Relaxed structures: TaW4

Biaxial strain was applied to TaW4 in the (11-20) plane. Positive strain is tensile. Indices refer to the conventional cell of the ordered crystal (R-3m). On the cubic axes of the simpler crystal in which Ta and W aren't told apart, (11-20) is of the type {110}. The atoms and the rest of the lattice relaxed, so that the only stress is the imposed one.

TaW4 (R-3m), relaxed in LDA (VASP):
{"group": "R-3m", "cell": {"a": 4.463, "c": 13.659}, "sites": [["Ta", "3a", 0, 0, 0], ["W", "6c", 0, 0, 0.2015], ["W", "6c", 0, 0, 0.4011]]}

TaW4 (R-3m), relaxed in r2SCAN+SOC (our DFT code):
{"group": "R-3m", "cell": {"a": 4.513, "c": 13.827}, "sites": [["Ta", "3a", 0, 0, 0], ["W", "6c", 0, 0, 0.2019], ["W", "6c", 0, 0, 0.4012]]}

TaW4 (R-3m), relaxed in HISS (our DFT code):
{"group": "R-3m", "cell": {"a": 4.497, "c": 13.773}, "sites": [["Ta", "3a", 0, 0, 0], ["W", "6c", 0, 0, 0.2025], ["W", "6c", 0, 0, 0.4014]]}

TaW4 (R-3m), -1% biaxial strain in the (11-20) plane, relaxed in r2SCAN (our DFT code):
{"group": "C2/m", "cell": {"a": 7.736, "b": 4.551, "c": 5.241, "beta": 119.48}, "sites": [["Ta", "2a", 0, 0, 0], ["W", "4i", 0.0988, 0.5, 0.7967], ["W", "4i", 0.2019, 0, 0.6056]]}

TaW4 (R-3m), -1% biaxial strain in the (11-20) plane, relaxed in PBEsol (our DFT code):
{"group": "C2/m", "cell": {"a": 7.697, "b": 4.531, "c": 5.212, "beta": 119.49}, "sites": [["Ta", "2a", 0, 0, 0], ["W", "4i", 0.0989, 0.5, 0.797], ["W", "4i", 0.2016, 0, 0.6048]]}

TaW4 (R-3m), -1% biaxial strain in the (11-20) plane, relaxed in r2SCAN+SOC (our DFT code):
{"group": "C2/m", "cell": {"a": 7.738, "b": 4.552, "c": 5.242, "beta": 119.48}, "sites": [["Ta", "2a", 0, 0, 0], ["W", "4i", 0.0987, 0.5, 0.7966], ["W", "4i", 0.2019, 0, 0.6056]]}

TaW4 (R-3m), -1% biaxial strain in the (11-20) plane, relaxed in OFR2 (VASP):
{"group": "C2/m", "cell": {"a": 7.711, "b": 4.538, "c": 5.223, "beta": 119.48}, "sites": [["Ta", "2a", 0, 0, 0], ["W", "4i", 0.0988, 0.5, 0.7968], ["W", "4i", 0.2017, 0, 0.6051]]}

TaW4 (R-3m), -1% biaxial strain in the (11-20) plane, relaxed in HISS (our DFT code):
{"group": "C2/m", "cell": {"a": 7.71, "b": 4.536, "c": 5.222, "beta": 119.48}, "sites": [["Ta", "2a", 0, 0, 0], ["W", "4i", 0.0985, 0.5, 0.796], ["W", "4i", 0.2024, 0, 0.6072]]}

TaW4 (R-3m), -1% biaxial strain in the (11-20) plane, relaxed in HSE06 (our DFT code):
{"group": "C2/m", "cell": {"a": 7.721, "b": 4.546, "c": 5.232, "beta": 119.47}, "sites": [["Ta", "2a", 0, 0, 0], ["W", "4i", 0.0987, 0.5, 0.7964], ["W", "4i", 0.202, 0, 0.606]]}

TaW4 (R-3m), +1% biaxial strain in the (11-20) plane, relaxed in r2SCAN (our DFT code):
{"group": "C2/m", "cell": {"a": 7.893, "b": 4.47, "c": 5.347, "beta": 119.48}, "sites": [["Ta", "2a", 0, 0, 0], ["W", "4i", 0.0989, 0.5, 0.7963], ["W", "4i", 0.2019, 0, 0.6057]]}

TaW4 (R-3m), +1% biaxial strain in the (11-20) plane, relaxed in PBEsol (our DFT code):
{"group": "C2/m", "cell": {"a": 7.853, "b": 4.449, "c": 5.318, "beta": 119.49}, "sites": [["Ta", "2a", 0, 0, 0], ["W", "4i", 0.0991, 0.5, 0.7967], ["W", "4i", 0.2016, 0, 0.6048]]}

TaW4 (R-3m), +1% biaxial strain in the (11-20) plane, relaxed in r2SCAN+SOC (our DFT code):
{"group": "C2/m", "cell": {"a": 7.895, "b": 4.472, "c": 5.348, "beta": 119.48}, "sites": [["Ta", "2a", 0, 0, 0], ["W", "4i", 0.0989, 0.5, 0.7962], ["W", "4i", 0.2019, 0, 0.6056]]}

TaW4 (R-3m), +1% biaxial strain in the (11-20) plane, relaxed in OFR2 (VASP):
{"group": "C2/m", "cell": {"a": 7.867, "b": 4.456, "c": 5.328, "beta": 119.48}, "sites": [["Ta", "2a", 0, 0, 0], ["W", "4i", 0.099, 0.5, 0.7965], ["W", "4i", 0.2017, 0, 0.6052]]}

TaW4 (R-3m), +1% biaxial strain in the (11-20) plane, relaxed in HISS (our DFT code):
{"group": "C2/m", "cell": {"a": 7.866, "b": 4.455, "c": 5.327, "beta": 119.48}, "sites": [["Ta", "2a", 0, 0, 0], ["W", "4i", 0.0987, 0.5, 0.7955], ["W", "4i", 0.2024, 0, 0.6073]]}

TaW4 (R-3m), +1% biaxial strain in the (11-20) plane, relaxed in HSE06 (our DFT code):
{"group": "C2/m", "cell": {"a": 7.877, "b": 4.462, "c": 5.338, "beta": 119.47}, "sites": [["Ta", "2a", 0, 0, 0], ["W", "4i", 0.0988, 0.5, 0.7959], ["W", "4i", 0.2021, 0, 0.6063]]}

TaW4 (R-3m), +2% biaxial strain in the (11-20) plane, relaxed in r2SCAN (our DFT code):
{"group": "C2/m", "cell": {"a": 7.971, "b": 4.431, "c": 5.399, "beta": 119.48}, "sites": [["Ta", "2a", 0, 0, 0], ["W", "4i", 0.099, 0.5, 0.7961], ["W", "4i", 0.2019, 0, 0.6056]]}

TaW4 (R-3m), +2% biaxial strain in the (11-20) plane, relaxed in PBEsol (our DFT code):
{"group": "C2/m", "cell": {"a": 7.931, "b": 4.41, "c": 5.37, "beta": 119.49}, "sites": [["Ta", "2a", 0, 0, 0], ["W", "4i", 0.0991, 0.5, 0.7965], ["W", "4i", 0.2016, 0, 0.6048]]}

TaW4 (R-3m), +2% biaxial strain in the (11-20) plane, relaxed in LDA (VASP):
{"group": "C2/m", "cell": {"a": 7.884, "b": 4.381, "c": 5.336, "beta": 119.51}, "sites": [["Ta", "2a", 0, 0, 0], ["W", "4i", 0.0992, 0.5, 0.7965], ["W", "4i", 0.2015, 0, 0.6045]]}

TaW4 (R-3m), +2% biaxial strain in the (11-20) plane, relaxed in r2SCAN+SOC (our DFT code):
{"group": "C2/m", "cell": {"a": 7.973, "b": 4.433, "c": 5.4, "beta": 119.48}, "sites": [["Ta", "2a", 0, 0, 0], ["W", "4i", 0.099, 0.5, 0.796], ["W", "4i", 0.2018, 0, 0.6055]]}

TaW4 (R-3m), +2% biaxial strain in the (11-20) plane, relaxed in OFR2 (VASP):
{"group": "C2/m", "cell": {"a": 7.945, "b": 4.417, "c": 5.381, "beta": 119.48}, "sites": [["Ta", "2a", 0, 0, 0], ["W", "4i", 0.0991, 0.5, 0.7963], ["W", "4i", 0.2017, 0, 0.6052]]}

TaW4 (R-3m), +2% biaxial strain in the (11-20) plane, relaxed in HISS (our DFT code):
{"group": "C2/m", "cell": {"a": 7.944, "b": 4.412, "c": 5.38, "beta": 119.48}, "sites": [["Ta", "2a", 0, 0, 0], ["W", "4i", 0.0988, 0.5, 0.7954], ["W", "4i", 0.2024, 0, 0.6072]]}

TaW4 (R-3m), +2% biaxial strain in the (11-20) plane, relaxed in HSE06 (our DFT code):
{"group": "C2/m", "cell": {"a": 7.955, "b": 4.424, "c": 5.39, "beta": 119.47}, "sites": [["Ta", "2a", 0, 0, 0], ["W", "4i", 0.0989, 0.5, 0.7957], ["W", "4i", 0.2021, 0, 0.6063]]}

TaW4 (R-3m), +2% biaxial strain in the (11-20) plane, other dimensions held, relaxed in r2SCAN (our DFT code):
{"group": "C2/m", "cell": {"a": 7.971, "b": 4.512, "c": 5.399, "beta": 119.48}, "sites": [["Ta", "2a", 0, 0, 0], ["W", "4i", 0.0988, 0.5, 0.796], ["W", "4i", 0.202, 0, 0.6061]]}

TaW4 (R-3m), +2% biaxial strain in the (11-20) plane, other dimensions held, relaxed in PBEsol (our DFT code):
{"group": "C2/m", "cell": {"a": 7.931, "b": 4.489, "c": 5.37, "beta": 119.49}, "sites": [["Ta", "2a", 0, 0, 0], ["W", "4i", 0.099, 0.5, 0.7964], ["W", "4i", 0.2017, 0, 0.6052]]}

TaW4 (R-3m), +2% biaxial strain in the (11-20) plane, other dimensions held, relaxed in r2SCAN+SOC (our DFT code):
{"group": "C2/m", "cell": {"a": 7.973, "b": 4.513, "c": 5.4, "beta": 119.48}, "sites": [["Ta", "2a", 0, 0, 0], ["W", "4i", 0.0988, 0.5, 0.796], ["W", "4i", 0.202, 0, 0.606]]}

TaW4 (R-3m), +2% biaxial strain in the (11-20) plane, other dimensions held, relaxed in OFR2 (VASP):
{"group": "C2/m", "cell": {"a": 7.945, "b": 4.497, "c": 5.381, "beta": 119.48}, "sites": [["Ta", "2a", 0, 0, 0], ["W", "4i", 0.0989, 0.5, 0.7962], ["W", "4i", 0.2019, 0, 0.6057]]}

TaW4 (R-3m), +2% biaxial strain in the (11-20) plane, other dimensions held, relaxed in HISS (our DFT code):
{"group": "C2/m", "cell": {"a": 7.944, "b": 4.497, "c": 5.38, "beta": 119.48}, "sites": [["Ta", "2a", 0, 0, 0], ["W", "4i", 0.0986, 0.5, 0.7952], ["W", "4i", 0.2027, 0, 0.608]]}

TaW4 (R-3m), +2% biaxial strain in the (11-20) plane, other dimensions held, relaxed in HSE06 (our DFT code):
{"group": "C2/m", "cell": {"a": 7.955, "b": 4.503, "c": 5.39, "beta": 119.47}, "sites": [["Ta", "2a", 0, 0, 0], ["W", "4i", 0.0987, 0.5, 0.7956], ["W", "4i", 0.2023, 0, 0.6069]]}
